Relaxed structures: Cu2ZnSiO4

In Cu2ZnSiO4, one O atom in 16 (4-fold site) was replaced by F or S. All runs used one cell of 32 atoms, in which the atoms and the lattice relaxed.

Cu2ZnSiO4 (C2/m), relaxed in r2SCAN+rVV10:
{"group": "C2/m", "cell": {"a": 11.346, "b": 2.805, "c": 5.194, "beta": 97.92}, "sites": [["Cu", "4i", 0.248, 0.5, 0.7818], ["O", "4i", 0.084, 0.5, 0.7403], ["O", "4i", 0.0865, 0, 0.1599], ["Si", "2b", 0, 0.5, 0], ["Zn", "2c", 0, 0, 0.5]]}

F substituting for O (4-fold site) in Cu2ZnSiO4 (C2/m), 1 in 16, relaxed in r2SCAN:
32
Lattice="-5.7296 -4.1886 -0.1072 -4.9197 1.3987 -5.2964 0.8139 -5.5878 -5.1891" pbc="T T T"
O -8.975 -8.358 -9.75
Cu -7.126 -5.593 -9.465
O -5.296 -5.545 -9.174
Zn -10.208 -5.581 -7.961
Zn -4.607 -6.933 -7.924
Zn -4.509 -4.189 -7.854
O -9.475 -4.125 -6.737
O -3.769 -5.639 -6.635
O -3.718 -2.797 -6.601
Cu -7.623 -4.095 -6.501
Cu -7.625 -7.014 -6.424
Cu -1.902 -5.652 -6.41
O -5.775 -7.029 -6.127
O -5.78 -4.177 -6.125
O -5.721 -1.395 -6.073
Si -4.915 -5.591 -5.294
Si -4.899 -2.784 -5.277
Si -4.905 0.002 -5.283
Si -5 -8.387 -5.2
O -4.058 -7.014 -4.465
O -4.076 -4.205 -4.467
O -4.06 -1.373 -4.432
Cu -7.932 -2.777 -4.223
O -6.076 -5.625 -3.993
Cu -2.251 -4.141 -3.962
Cu -2.224 -1.454 -3.989
O -6.08 -2.794 -3.917
O -0.373 -4.198 -3.796
Zn -5.435 -4.244 -2.728
Cu -2.441 -2.758 -1.832
F -4.597 -2.796 -1.332
O -0.854 0.033 -0.828

F substituting for O (4-fold site) in Cu2ZnSiO4 (C2/m), 1 in 16, relaxed in PBEsol:
32
Lattice="-5.7202 -4.1937 -0.1049 -4.9084 1.3986 -5.2895 0.814 -5.5939 -5.1859" pbc="T T T"
O -8.951 -8.37 -9.73
Cu -7.112 -5.598 -9.459
O -5.291 -5.549 -9.163
Zn -4.605 -6.94 -7.917
Zn -10.19 -5.589 -7.948
Zn -4.494 -4.195 -7.845
O -9.448 -4.13 -6.73
O -3.75 -5.648 -6.632
O -3.702 -2.802 -6.595
Cu -7.606 -4.103 -6.487
Cu -7.609 -7.025 -6.408
Cu -1.895 -5.651 -6.396
O -5.765 -7.036 -6.128
O -5.77 -4.183 -6.121
O -5.714 -1.398 -6.07
Si -4.903 -5.599 -5.288
Si -4.888 -2.79 -5.269
Si -4.894 0.002 -5.276
Si -4.987 -8.395 -5.195
O -4.046 -7.021 -4.452
O -4.065 -4.211 -4.451
O -4.049 -1.378 -4.418
Cu -7.918 -2.784 -4.22
O -6.076 -5.635 -3.985
Cu -2.244 -4.151 -3.972
Cu -2.219 -1.455 -4
O -6.078 -2.798 -3.909
O -0.38 -4.203 -3.789
Zn -5.434 -4.251 -2.724
Cu -2.43 -2.765 -1.833
F -4.571 -2.799 -1.33
O -0.854 0.034 -0.835

F substituting for O (4-fold site) in Cu2ZnSiO4 (C2/m), 1 in 16, relaxed in r2SCAN+rVV10:
32
Lattice="-5.7198 -4.1739 -0.1154 -4.9194 1.394 -5.2784 0.8048 -5.5685 -5.163" pbc="T T T"
O -8.975 -8.328 -9.713
Cu -7.132 -5.573 -9.423
O -5.306 -5.525 -9.136
Zn -4.612 -6.91 -7.893
Zn -10.2 -5.56 -7.939
Zn -4.509 -4.175 -7.824
O -9.462 -4.11 -6.721
O -3.764 -5.62 -6.611
O -3.715 -2.787 -6.577
Cu -7.614 -4.082 -6.493
Cu -7.617 -6.988 -6.413
Cu -1.902 -5.633 -6.393
O -5.772 -7.005 -6.112
O -5.776 -4.163 -6.108
O -5.719 -1.39 -6.058
Si -4.914 -5.571 -5.277
Si -4.898 -2.774 -5.26
Si -4.905 0.002 -5.265
Si -5.001 -8.357 -5.183
O -4.059 -6.99 -4.446
O -4.077 -4.191 -4.446
O -4.061 -1.368 -4.414
Cu -7.929 -2.768 -4.208
O -6.078 -5.606 -3.983
Cu -2.23 -1.443 -3.967
Cu -2.257 -4.132 -3.94
O -6.082 -2.785 -3.908
O -0.386 -4.183 -3.775
Zn -5.43 -4.229 -2.724
Cu -2.447 -2.747 -1.812
F -4.585 -2.787 -1.337
O -0.852 0.033 -0.829

S substituting for O (4-fold site) in Cu2ZnSiO4 (C2/m), 1 in 16, relaxed in r2SCAN:
32
Lattice="-5.7559 -4.2521 -0.1498 -4.9841 1.4255 -5.409 0.774 -5.6648 -5.2449" pbc="T T T"
O -9.135 -8.495 -9.92
Cu -7.247 -5.66 -9.651
O -5.395 -5.64 -9.344
Zn -4.771 -6.999 -8.102
Zn -10.211 -5.652 -8.148
Zn -4.611 -4.246 -7.991
O -9.552 -4.245 -6.866
O -3.858 -5.638 -6.72
O -3.783 -2.857 -6.736
Cu -7.72 -7.108 -6.552
Cu -7.71 -4.241 -6.587
Cu -2.002 -5.655 -6.402
O -5.884 -7.095 -6.191
O -5.861 -4.248 -6.249
O -5.689 -1.41 -6.229
Si -4.992 -5.647 -5.401
Si -4.942 -2.836 -5.387
Si -4.923 -0.002 -5.387
Si -5.091 -8.502 -5.296
O -4.14 -4.249 -4.576
O -4.141 -7.077 -4.52
O -4.093 -1.406 -4.543
Cu -8.038 -2.801 -4.43
Cu -2.291 -4.249 -4.152
Cu -2.253 -1.426 -4.2
O -6.165 -5.696 -4.064
O -6.207 -2.815 -4.145
O -0.434 -4.243 -3.822
Zn -5.605 -4.309 -2.841
S -4.368 -2.835 -1.725
Cu -2.424 -2.837 -1.276
O -0.905 0.008 -0.807

S substituting for O (4-fold site) in Cu2ZnSiO4 (C2/m), 1 in 16, relaxed in PBEsol:
32
Lattice="-5.7455 -4.2509 -0.1463 -4.971 1.4237 -5.4002 0.7773 -5.6652 -5.2434" pbc="T T T"
O -9.107 -8.494 -9.902
Cu -7.224 -5.668 -9.653
O -5.385 -5.639 -9.333
Zn -4.766 -6.999 -8.092
Zn -10.177 -5.651 -8.135
Zn -4.595 -4.247 -7.983
O -9.516 -4.241 -6.856
O -3.834 -5.639 -6.716
O -3.763 -2.859 -6.732
Cu -7.686 -4.24 -6.566
Cu -7.701 -7.105 -6.532
Cu -1.991 -5.662 -6.391
O -5.872 -7.09 -6.191
O -5.845 -4.249 -6.244
O -5.674 -1.411 -6.229
Si -4.976 -5.648 -5.393
Si -4.926 -2.836 -5.378
Si -4.908 -0.003 -5.38
Si -5.076 -8.501 -5.293
O -4.123 -4.25 -4.56
O -4.124 -7.077 -4.512
O -4.079 -1.41 -4.529
Cu -8.02 -2.795 -4.439
Cu -2.281 -4.247 -4.153
Cu -2.247 -1.434 -4.192
O -6.157 -5.702 -4.052
O -6.202 -2.816 -4.136
O -0.437 -4.243 -3.817
Zn -5.604 -4.309 -2.835
S -4.368 -2.834 -1.725
Cu -2.424 -2.832 -1.272
O -0.908 0.002 -0.813

S substituting for O (4-fold site) in Cu2ZnSiO4 (C2/m), 1 in 16, relaxed in r2SCAN+rVV10:
32
Lattice="-5.746 -4.237 -0.1623 -4.9874 1.42 -5.3925 0.7595 -5.6434 -5.2153" pbc="T T T"
O -9.143 -8.463 -9.886
Cu -7.261 -5.637 -9.609
O -5.415 -5.616 -9.305
Zn -4.796 -6.973 -8.064
Zn -10.21 -5.632 -8.13
Zn -4.622 -4.229 -7.961
O -9.543 -4.229 -6.856
O -3.86 -5.617 -6.7
O -3.784 -2.847 -6.712
Cu -7.705 -4.225 -6.58
Cu -7.716 -7.082 -6.546
Cu -2.009 -5.635 -6.385
O -5.886 -7.069 -6.178
O -5.863 -4.232 -6.231
O -5.69 -1.406 -6.21
Si -4.994 -5.626 -5.384
Si -4.944 -2.825 -5.368
Si -4.925 -0.003 -5.369
Si -5.092 -8.471 -5.282
O -4.145 -4.235 -4.557
O -4.144 -7.05 -4.507
O -4.098 -1.401 -4.524
Cu -8.038 -2.792 -4.415
Cu -2.264 -1.42 -4.174
O -6.171 -5.679 -4.055
Cu -2.301 -4.233 -4.125
O -6.213 -2.805 -4.13
O -0.449 -4.225 -3.8
Zn -5.612 -4.294 -2.834
S -4.355 -2.826 -1.735
Cu -2.415 -2.828 -1.287
O -0.904 0.007 -0.808
